Relaxed structures: InGaN2

The outermost plane of In on both faces of a (100) film of InGaN2 was replaced by Al, Sc or Y. The film has 40 atoms in its cell. They relaxed, at the in-plane lattice that an earlier step gave it.

A (100) film of InGaN2, about 8 Å thick ({11-20} on the underlying hexagonal axes), relaxed in PBEsol:
40
Lattice="11.6479 0 0 0 5.4675 0 0 0 19.6784" pbc="T T F"
N 10.488 0.595 6.511
N 5.009 0.849 6.453
N 1.159 3.328 6.511
N 6.639 3.582 6.453
In 10.846 2.618 6.613
In 0.802 5.352 6.613
Ga 5.068 2.659 6.786
Ga 6.58 5.392 6.786
In 3.937 0.032 8.101
Ga 9.62 0.017 8.146
N 1.964 0.812 8.124
Ga 2.028 2.751 8.146
In 7.711 2.765 8.101
N 9.684 3.545 8.124
N 7.752 0.597 8.189
N 3.896 3.331 8.189
In 0.942 0.022 9.839
Ga 6.788 0.021 9.839
N 10.494 0.595 9.839
N 5 0.799 9.839
Ga 4.86 2.755 9.839
In 10.706 2.756 9.839
N 1.154 3.329 9.839
N 6.648 3.533 9.839
Ga 9.62 0.017 11.533
N 7.752 0.597 11.489
Ga 2.028 2.751 11.533
N 3.896 3.331 11.489
In 3.937 0.032 11.577
N 1.964 0.812 11.554
In 7.711 2.765 11.577
N 9.684 3.545 11.554
Ga 5.068 2.659 12.892
Ga 6.58 5.392 12.892
In 10.846 2.618 13.066
In 0.802 5.352 13.066
N 10.488 0.595 13.168
N 5.009 0.849 13.225
N 1.159 3.328 13.168
N 6.639 3.582 13.225

A (100) film of InGaN2, about 8 Å thick ({11-20} on the underlying hexagonal axes), relaxed in r2SCAN:
40
Lattice="11.6479 0 0 0 5.4675 0 0 0 19.6784" pbc="T T F"
N 10.494 0.598 6.516
N 5.017 0.852 6.456
N 1.154 3.332 6.516
N 6.631 3.586 6.456
In 10.834 2.629 6.589
In 0.814 5.362 6.589
Ga 5.061 2.662 6.771
Ga 6.587 5.396 6.771
In 3.937 0.03 8.097
Ga 9.618 0.013 8.143
N 1.961 0.81 8.121
Ga 2.03 2.747 8.143
In 7.711 2.764 8.097
N 9.687 3.544 8.121
N 7.749 0.59 8.186
N 3.899 3.324 8.186
In 0.941 0.02 9.839
Ga 6.787 0.016 9.839
N 10.49 0.591 9.839
N 5.002 0.795 9.839
Ga 4.861 2.749 9.839
In 10.707 2.754 9.839
N 1.158 3.324 9.839
N 6.646 3.528 9.839
Ga 9.618 0.013 11.535
N 7.749 0.59 11.492
Ga 2.03 2.747 11.535
N 3.899 3.324 11.492
In 3.937 0.03 11.581
N 1.961 0.81 11.557
In 7.711 2.764 11.581
N 9.687 3.544 11.557
Ga 5.061 2.662 12.907
Ga 6.587 5.396 12.907
In 10.834 2.629 13.09
In 0.814 5.362 13.09
N 10.494 0.598 13.162
N 5.017 0.852 13.222
N 1.154 3.332 13.162
N 6.631 3.586 13.222

A (100) film of InGaN2, about 8 Å thick ({11-20} on the underlying hexagonal axes), with Al for the outermost In, relaxed in PBEsol:
40
Lattice="11.6479 0 0 0 5.4675 0 0 0 19.7714" pbc="T T F"
N 5.009 0.815 6.515
N 6.639 3.549 6.515
N 10.789 0.848 6.835
N 0.859 3.581 6.835
Ga 5.073 2.623 6.85
Ga 6.575 5.357 6.85
Al 10.961 2.641 6.963
Al 0.687 5.375 6.963
N 1.903 0.768 8.079
In 7.754 2.732 8.129
N 9.744 3.502 8.079
In 3.894 5.466 8.129
Ga 9.667 0.009 8.174
N 7.78 0.554 8.228
Ga 1.981 2.742 8.174
N 3.868 3.288 8.228
N 10.49 0.551 9.886
N 4.979 0.747 9.886
Ga 4.855 2.714 9.886
In 10.697 2.733 9.886
N 1.158 3.285 9.886
N 6.669 3.48 9.886
Ga 6.793 5.448 9.886
In 0.951 5.467 9.886
N 7.78 0.554 11.543
N 3.868 3.288 11.543
Ga 9.667 0.009 11.598
Ga 1.981 2.742 11.598
In 7.754 2.732 11.642
In 3.894 5.466 11.642
N 1.903 0.768 11.692
N 9.744 3.502 11.692
Al 10.961 2.641 12.808
Al 0.687 5.375 12.808
N 10.789 0.848 12.936
Ga 5.073 2.623 12.921
N 0.859 3.581 12.936
Ga 6.575 5.357 12.921
N 5.009 0.815 13.257
N 6.639 3.549 13.257

A (100) film of InGaN2, about 8 Å thick ({11-20} on the underlying hexagonal axes), with Al for the outermost In, relaxed in r2SCAN:
40
Lattice="11.6479 0 0 0 5.4675 0 0 0 19.7714" pbc="T T F"
N 5.019 0.821 6.518
N 6.629 3.555 6.518
N 10.799 0.854 6.841
Ga 5.065 2.628 6.835
N 0.849 3.588 6.841
Ga 6.583 5.362 6.835
Al 10.958 2.645 6.952
Al 0.69 5.379 6.952
N 1.898 0.765 8.071
In 7.754 2.732 8.122
N 9.75 3.499 8.071
In 3.893 5.466 8.122
Ga 9.668 0.007 8.17
N 7.78 0.548 8.225
Ga 1.98 2.741 8.17
N 3.868 3.282 8.225
N 10.488 0.544 9.886
N 4.98 0.743 9.886
Ga 4.854 2.709 9.886
In 10.694 2.731 9.886
N 1.16 3.278 9.886
N 6.668 3.476 9.886
Ga 6.793 5.443 9.886
In 0.954 5.465 9.886
N 7.78 0.548 11.547
N 3.868 3.282 11.547
Ga 9.668 0.007 11.602
Ga 1.98 2.741 11.602
In 7.754 2.732 11.649
In 3.893 5.466 11.649
N 1.898 0.765 11.701
N 9.75 3.499 11.701
Al 10.958 2.645 12.819
Al 0.69 5.379 12.819
N 10.799 0.854 12.931
Ga 5.065 2.628 12.937
N 0.849 3.588 12.931
Ga 6.583 5.362 12.937
N 5.019 0.821 13.253
N 6.629 3.555 13.253

A (100) film of InGaN2, about 8 Å thick ({11-20} on the underlying hexagonal axes), with Sc for the outermost In, relaxed in PBEsol:
40
Lattice="11.6479 0 0 0 5.4675 0 0 0 19.7714" pbc="T T F"
N 4.994 0.8 6.504
N 6.654 3.534 6.504
Sc 0.93 0.019 6.572
Sc 10.718 2.753 6.572
N 10.724 0.738 6.739
N 0.924 3.472 6.739
Ga 5.079 2.612 6.863
Ga 6.569 5.346 6.863
Ga 9.681 0.005 8.191
N 7.771 0.554 8.23
N 1.95 0.779 8.16
Ga 1.967 2.739 8.191
In 7.734 2.728 8.174
N 3.877 3.288 8.23
N 9.698 3.513 8.16
In 3.914 5.462 8.174
In 0.931 0.001 9.886
N 10.494 0.577 9.886
N 5.014 0.76 9.886
Ga 4.839 2.717 9.886
In 10.717 2.735 9.886
N 1.154 3.311 9.886
N 6.634 3.494 9.886
Ga 6.809 5.45 9.886
N 7.771 0.554 11.542
N 3.877 3.288 11.542
Ga 9.681 0.005 11.58
N 1.95 0.779 11.611
Ga 1.967 2.739 11.58
In 7.734 2.728 11.597
N 9.698 3.513 11.611
In 3.914 5.462 11.597
Ga 5.079 2.612 12.909
Ga 6.569 5.346 12.909
N 10.724 0.738 13.032
N 0.924 3.472 13.032
Sc 0.93 0.019 13.2
Sc 10.718 2.753 13.2
N 4.994 0.8 13.267
N 6.654 3.534 13.267

A (100) film of InGaN2, about 8 Å thick ({11-20} on the underlying hexagonal axes), with Sc for the outermost In, relaxed in r2SCAN:
40
Lattice="11.6479 0 0 0 5.4675 0 0 0 19.7714" pbc="T T F"
N 5.003 0.807 6.506
N 6.645 3.541 6.506
Sc 0.932 0.02 6.555
Sc 10.716 2.753 6.555
N 10.712 0.728 6.723
N 0.936 3.462 6.723
Ga 5.071 2.619 6.847
Ga 6.577 5.353 6.847
Ga 9.678 0.003 8.187
N 7.767 0.551 8.227
N 1.949 0.779 8.155
Ga 1.97 2.737 8.187
In 7.732 2.73 8.17
N 3.881 3.285 8.227
N 9.699 3.513 8.155
In 3.916 5.464 8.17
In 0.932 0.002 9.886
N 10.49 0.574 9.886
N 5.016 0.76 9.886
Ga 4.84 2.715 9.886
In 10.716 2.735 9.886
N 1.158 3.307 9.886
N 6.632 3.494 9.886
Ga 6.808 5.449 9.886
N 7.767 0.551 11.545
N 3.881 3.285 11.545
Ga 9.678 0.003 11.585
N 1.949 0.779 11.616
Ga 1.97 2.737 11.585
In 7.732 2.73 11.602
N 9.699 3.513 11.616
In 3.916 5.464 11.602
Ga 5.071 2.619 12.925
Ga 6.577 5.353 12.925
N 10.712 0.728 13.048
N 0.936 3.462 13.048
Sc 0.932 0.02 13.216
Sc 10.716 2.753 13.216
N 5.003 0.807 13.266
N 6.645 3.541 13.266

A (100) film of InGaN2, about 8 Å thick ({11-20} on the underlying hexagonal axes), with Y for the outermost In, relaxed in PBEsol:
40
Lattice="11.6479 0 0 0 5.4675 0 0 0 19.7714" pbc="T T F"
Y 1.069 0.091 6.358
Y 10.579 2.825 6.358
N 4.986 0.8 6.495
N 6.662 3.533 6.495
N 10.652 0.625 6.62
N 0.996 3.358 6.62
Ga 5.079 2.615 6.86
Ga 6.569 5.349 6.86
In 3.93 0 8.197
Ga 9.685 0.009 8.176
N 7.764 0.562 8.227
N 1.973 0.781 8.196
Ga 1.963 2.742 8.176
In 7.718 2.734 8.197
N 3.884 3.296 8.227
N 9.675 3.515 8.196
In 0.925 0.004 9.886
N 10.491 0.584 9.886
N 5.033 0.778 9.886
Ga 4.829 2.727 9.886
In 10.723 2.737 9.886
N 1.157 3.318 9.886
N 6.615 3.511 9.886
Ga 6.819 5.461 9.886
N 7.764 0.562 11.544
N 3.884 3.296 11.544
In 3.93 0 11.574
Ga 9.685 0.009 11.595
N 1.973 0.781 11.575
Ga 1.963 2.742 11.595
In 7.718 2.734 11.574
N 9.675 3.515 11.575
Ga 5.079 2.615 12.912
Ga 6.569 5.349 12.912
N 10.652 0.625 13.152
N 0.996 3.358 13.152
N 4.986 0.8 13.277
N 6.662 3.533 13.277
Y 1.069 0.091 13.413
Y 10.579 2.825 13.413

A (100) film of InGaN2, about 8 Å thick ({11-20} on the underlying hexagonal axes), with Y for the outermost In, relaxed in r2SCAN:
40
Lattice="11.6479 0 0 0 5.4675 0 0 0 19.7714" pbc="T T F"
Y 1.075 0.101 6.339
Y 10.573 2.835 6.339
N 4.993 0.804 6.495
N 6.655 3.538 6.495
N 10.639 0.612 6.602
N 1.009 3.346 6.602
Ga 5.073 2.62 6.844
Ga 6.575 5.354 6.844
In 3.932 0.001 8.195
Ga 9.68 0.006 8.171
N 7.759 0.558 8.224
N 1.974 0.781 8.193
Ga 1.967 2.74 8.171
In 7.716 2.735 8.195
N 3.889 3.292 8.224
N 9.674 3.515 8.193
In 0.926 0.005 9.886
N 10.486 0.582 9.886
N 5.036 0.778 9.886
Ga 4.829 2.725 9.886
In 10.722 2.738 9.886
N 1.162 3.315 9.886
N 6.612 3.511 9.886
Ga 6.819 5.459 9.886
N 7.759 0.558 11.547
N 3.889 3.292 11.547
In 3.932 0.001 11.577
Ga 9.68 0.006 11.6
N 1.974 0.781 11.578
Ga 1.967 2.74 11.6
In 7.716 2.735 11.577
N 9.674 3.515 11.578
Ga 5.073 2.62 12.927
Ga 6.575 5.354 12.927
N 10.639 0.612 13.17
N 1.009 3.346 13.17
N 4.993 0.804 13.276
N 6.655 3.538 13.276
Y 1.075 0.101 13.432
Y 10.573 2.835 13.432
